Trigonal NbSn2Se4Te2 from first principles

This crystal was derived from NbMo2Se4Te2 (P3m1) by replacing Mo by Sn.

rev-vdW-DF2: plane-wave DFT (VASP), gave the structure
HSE06+D3(BJ): hybrid DFT (VASP), at the rev-vdW-DF2 geometry

Computing times, on virtual CPUs of a shared Intel Xeon server
Method | k-points | One run
rev-vdW-DF2 (VASP) | 11×11×2 | not given
r2SCAN+D3(BJ) (GPAW) | 11×11×2 | 2.4 min on 8 CPUs
TM (VASP) | 11×11×2 | not given
HSE06+D3(BJ) (VASP) | 10×10×2 | not given
PBEsol+DMFT (w2dynamics) | 10×10×2 | not given
One run is the wall time to compute the 9-atom cell from scratch, at fixed geometry with those k-points, plus any analysis of its bands, orbitals and charges, which differs between methods. HSE06+D3(BJ) (VASP) takes its exact exchange from every second k-point along each axis. DMFT's k-points and times are for primitive cells, which can have fewer atoms, and one run covers its bands and all the iterations of its loop.

The cell's proportions changed by 27% as it relaxed. A machine-learned potential finds that this structure, once disturbed, distorts and gains at least 145 meV per atom. HSE06+D3(BJ) tends to make a metal's bands too wide and its moments too large, so a GGA is often nearer to measurement. The density of states is a broadened average over interpolated bands, and can be 20% or more from the value at the Fermi level itself.

{"space_group": "P3m1 (No. 156)", "abc_angstrom": [3.819, 3.819, 18.614], "angles": [90, 90, 120], "sites": [["Se", "1a", 0, 0, 0.5697], ["Se", "1a", 0, 0, 0.759], ["Se", "1b", 0.3333, 0.6667, 0.261], ["Se", "1b", 0.3333, 0.6667, 0.4508], ["Nb", "1a", 0, 0, 0.0076], ["Sn", "1a", 0, 0, 0.356], ["Sn", "1b", 0.3333, 0.6667, 0.6667], ["Te", "1b", 0.3333, 0.6667, 0.0998], ["Te", "1b", 0.3333, 0.6667, 0.912]]}

Property | Method and value
Formation energy (eV/atom) | rev-vdW-DF2 gives −0.227
Volume per atom (Å³) | rev-vdW-DF2 gives 26.12
Density of states at E_F (states/eV per atom) | rev-vdW-DF2 gives 0.45, HSE06+D3(BJ) gives 0.28

It has no band gap in rev-vdW-DF2, and the states at the Fermi level are mainly Nb d and Se p. It has none in HSE06+D3(BJ) either. Dynamical mean-field theory (PBEsol+DMFT in w2dynamics; U = 3 eV and J = 0.48 eV on Nb d; a static U of 3 eV on Se p and 2 eV on Te p) describes the paramagnet at 600 K. Such results depend on U and J, and some true Mott insulators stay metals. The paramagnet is a Fermi liquid. It has a mass enhancement of 1.1 and no large unscreened d moment.